Relaxed structures: PbSi5N8

Biaxial strain was applied to PbSi5N8 in the (0001) plane. Positive strain is tensile. Indices refer to the conventional cell of the ordered crystal (R-3m). On the cubic axes of the simpler crystal in which Si and Pb aren't told apart, (0001) is of the type {111}. The atoms and the rest of the lattice relaxed, so that the only stress is the imposed one.

PbSi5N8 (R-3m), -1.5% biaxial strain in the (0001) plane, relaxed in PBE (GPAW):
{"group": "R-3m", "cell": {"a": 5.615, "c": 14.471}, "sites": [["N", "6c", 0, 0, 0.255], ["N", "18h", 0.0019, 0.5009, 0.2637], ["Pb", "3b", 0, 0, 0.5], ["Si", "6c", 0, 0, 0.1178], ["Si", "9e", 0, 0.5, 0]]}

PbSi5N8 (R-3m), -0.75% biaxial strain in the (0001) plane, relaxed in PBE (GPAW):
{"group": "R-3m", "cell": {"a": 5.658, "c": 14.43}, "sites": [["N", "6c", 0, 0, 0.2552], ["N", "18h", 0.0018, 0.5009, 0.2636], ["Pb", "3b", 0, 0, 0.5], ["Si", "6c", 0, 0, 0.1177], ["Si", "9e", 0, 0.5, 0]]}

PbSi5N8 (R-3m), +0.75% biaxial strain in the (0001) plane, relaxed in PBE (GPAW):
{"group": "R-3m", "cell": {"a": 5.744, "c": 14.35}, "sites": [["N", "6c", 0, 0, 0.2553], ["N", "18h", 0.0018, 0.5009, 0.2634], ["Pb", "3b", 0, 0, 0.5], ["Si", "6c", 0, 0, 0.1175], ["Si", "9e", 0, 0.5, 0]]}

PbSi5N8 (R-3m), +1.5% biaxial strain in the (0001) plane, relaxed in PBE (GPAW):
{"group": "R-3m", "cell": {"a": 5.786, "c": 14.31}, "sites": [["N", "6c", 0, 0, 0.2554], ["N", "18h", 0.0018, 0.5009, 0.2633], ["Pb", "3b", 0, 0, 0.5], ["Si", "6c", 0, 0, 0.1175], ["Si", "9e", 0, 0.5, 0]]}

PbSi5N8 (R-3m), +1.5% biaxial strain in the (0001) plane, other dimensions held, relaxed in PBE (GPAW):
{"group": "R-3m", "cell": {"a": 5.786, "c": 14.391}, "sites": [["N", "6c", 0, 0, 0.2558], ["N", "18h", 0.002, 0.501, 0.2633], ["Pb", "3b", 0, 0, 0.5], ["Si", "6c", 0, 0, 0.1172], ["Si", "9e", 0, 0.5, 0]]}
